Relaxed structures: HgZnS2

Films of HgZnS2 with (11-20) faces were cut to different thicknesses. Each has the bulk's composition, and bare surfaces. Indices refer to the conventional cell of the ordered crystal (R3m). The in-plane lattice was held at the bulk's, and all atoms relaxed.

HgZnS2 (R3m), relaxed in AM05 (SIESTA):
{"group": "R3m", "cell": {"a": 3.992, "c": 19.747}, "sites": [["Hg", "3a", 0, 0, 0.0026], ["S", "3a", 0, 0, 0.1308], ["S", "3a", 0, 0, 0.6173], ["Zn", "3a", 0, 0, 0.4993]]}

The (11-20) surface of HgZnS2 (R3m), 4.0 Å film, relaxed in r2SCAN (VASP):
8
Lattice="7.0023 0.0092 0 -2.267 6.5041 0 0 0 14.9785" pbc="T T F"
S -0.802 5.643 6.209
S 3.583 2.271 6.482
Zn 3.296 0.106 7.138
Hg 5.71 3.384 7.161
Hg 6.844 0.132 7.818
Zn 2.163 3.358 7.841
S 2.45 5.523 8.497
S 0.332 2.391 8.77

The (11-20) surface of HgZnS2 (R3m), 4.0 Å film, relaxed in AM05 (SIESTA):
8
Lattice="6.974 -0.0099 0 -2.2755 6.5288 0 0 0 14.9785" pbc="T T F"
S -0.832 5.649 6.183
S 3.57 2.273 6.438
Zn 3.284 0.097 7.15
Hg 5.687 3.384 7.183
Hg 6.825 0.12 7.796
Zn 2.146 3.362 7.828
S 2.432 5.537 8.54
S 0.306 2.385 8.796

The (11-20) surface of HgZnS2 (R3m), 5.9 Å film, relaxed in r2SCAN (VASP):
12
Lattice="7.0023 0.0092 0 -2.267 6.5041 0 0 0 16.957" pbc="T T F"
S -0.879 5.776 6.229
S 3.422 2.276 6.491
Hg 5.538 3.461 6.727
Zn 3.38 0.052 6.964
S 0.205 2.487 8.479
Zn 2.442 3.096 8.479
S 2.504 5.52 8.479
Hg -1.978 6.471 8.479
Zn 3.38 0.052 9.993
Hg 5.538 3.461 10.23
S 3.422 2.276 10.466
S -0.879 5.776 10.728

The (11-20) surface of HgZnS2 (R3m), 5.9 Å film, relaxed in AM05 (SIESTA):
12
Lattice="6.974 -0.0099 0 -2.2755 6.5288 0 0 0 16.957" pbc="T T F"
S -0.939 5.787 6.213
S 3.385 2.319 6.456
Hg 5.561 3.417 6.789
Zn 3.335 0.079 6.972
S 0.21 2.439 8.479
Zn 2.453 3.127 8.479
S 2.483 5.56 8.479
Hg -1.952 6.417 8.479
Zn 3.335 0.079 9.985
Hg 5.561 3.417 10.168
S 3.385 2.319 10.501
S -0.939 5.787 10.744

The (11-20) surface of HgZnS2 (R3m), 7.9 Å film, relaxed in r2SCAN (VASP):
16
Lattice="7.0023 0.0092 0 -2.267 6.5041 0 0 0 18.9355" pbc="T T F"
S -0.857 5.712 6.106
S 3.458 2.33 6.533
Hg 5.637 3.434 6.941
Zn 3.272 0.115 7.035
Hg 0.016 0.005 8.041
Zn 2.426 3.174 8.417
S 2.398 5.574 8.514
S 0.223 2.452 8.635
S -0.91 5.704 10.3
S 3.532 2.322 10.422
Zn 1.293 6.426 10.519
Hg -1.118 3.257 10.895
Zn 2.138 3.367 11.9
Hg 6.771 0.182 11.995
S 2.325 5.582 12.402
S 0.277 2.46 12.83

The (11-20) surface of HgZnS2 (R3m), 7.9 Å film, relaxed in AM05 (SIESTA):
16
Lattice="6.974 -0.0099 0 -2.2755 6.5288 0 0 0 18.9355" pbc="T T F"
S -0.904 5.715 6.093
S 3.433 2.341 6.488
Hg 5.614 3.422 6.999
Zn 3.229 0.117 7.063
Hg -2.229 6.521 8.062
Zn 2.427 3.189 8.393
S 2.386 5.597 8.533
S 0.215 2.443 8.664
S -0.922 5.707 10.272
S 3.523 2.332 10.402
Zn 1.289 6.454 10.542
Hg -1.091 3.256 10.873
Hg 6.751 0.158 11.936
Zn 2.091 3.382 11.872
S 2.295 5.605 12.447
S 0.233 2.451 12.843
